Sc2ZrNiCu2AlGa2 (Amm2)

Sc2ZrNiCu2AlGa2 was derived from Sc2ZrNiCu2Al3 (Amm2) by replacing 66.7% of the Al by Ga in an ordered pattern.

We optimised the atoms and lattice with plane-wave r2SCAN, keeping the symmetry. For comparison we relaxed it with the hybrid HSE06, PBEsol and the machine-learned potential PET-OMat-S.

Computing times, on virtual CPUs of a shared AMD EPYC server
Method | k-points | One run
r2SCAN | 9×5×5 | 87 s on 1 CPU
PBEsol | 9×5×5 | 61 s on 1 CPU
HSE06 | 9×5×5 | 1.9 min on 6 CPUs
PET-OMat-S | n/a | under 1 s on 1 CPU
One run is the wall time to compute the 9-atom cell from scratch, at fixed geometry with those k-points, plus any analysis of its bands, orbitals and charges, which differs between methods.

The properties listed below are for a state with no moment on Ni. HSE06 tends to make a metal's bands too wide and its moments too large, so a GGA is often nearer to measurement. The density of states is a broadened average over interpolated bands, and can be 20% or more from the value at the Fermi level itself.

data_Sc2ZrNiCu2AlGa2
_symmetry_space_group_name_H-M 'Amm2'
_symmetry_Int_Tables_number 38
_cell_length_a 3.846
_cell_length_b 11.49
_cell_length_c 6.538
_cell_angle_alpha 90
_cell_angle_beta 90
_cell_angle_gamma 90
loop_
_atom_site_label
_atom_site_fract_x
_atom_site_fract_y
_atom_site_fract_z
Al1 0.5 0 0.0358
Ga1 0.5 0.377 0.1757
Sc1 0 0.2946 0.4977
Ni1 0 0 0.7993
Cu1 0.5 0.1655 0.2953
Zr1 0 0 0.3894

Property | r2SCAN | HSE06 | PBEsol | PET-OMat-S
Formation energy (eV/atom) | −0.577 | −0.574 | −0.562 | −0.531
Volume per atom (Å³) | 16.05 | 16.24 | 15.74 | 16.31
Bulk modulus (GPa) | 119 | n/a | 121 | 105
Density of states within 0.4 eV of E_F (states/eV per atom) | 0.62 | 0.49 | 0.67 | n/a
Shear modulus (GPa) | 52 | n/a | 45 | 49
Debye temperature from elasticity (K) | 383 | n/a | 358 | 373

It has no band gap in r2SCAN. It has none in HSE06 either.

At 0 K, PBEsol finds no imaginary vibration at the zone centre.